Relaxed structures: GaSb

In GaSb, one Ga atom in 16 was replaced by Sn or Pb. All runs used one cell of 32 atoms, in which the atoms and the lattice relaxed.

Pb substituting for Ga in GaSb (F-43m), 1 in 16, relaxed in PBE (GPAW):
{"group": "I-43m", "cell": {"a": 12.537}, "sites": [["Ga", "6b", 0, 0, 0.5], ["Ga", "24g", 0.0017, 0.2529, 0.2529], ["Pb", "2a", 0, 0, 0], ["Sb", "8c", 0.1349, 0.1349, 0.8651], ["Sb", "24g", 0.1239, 0.1239, 0.3752]]}
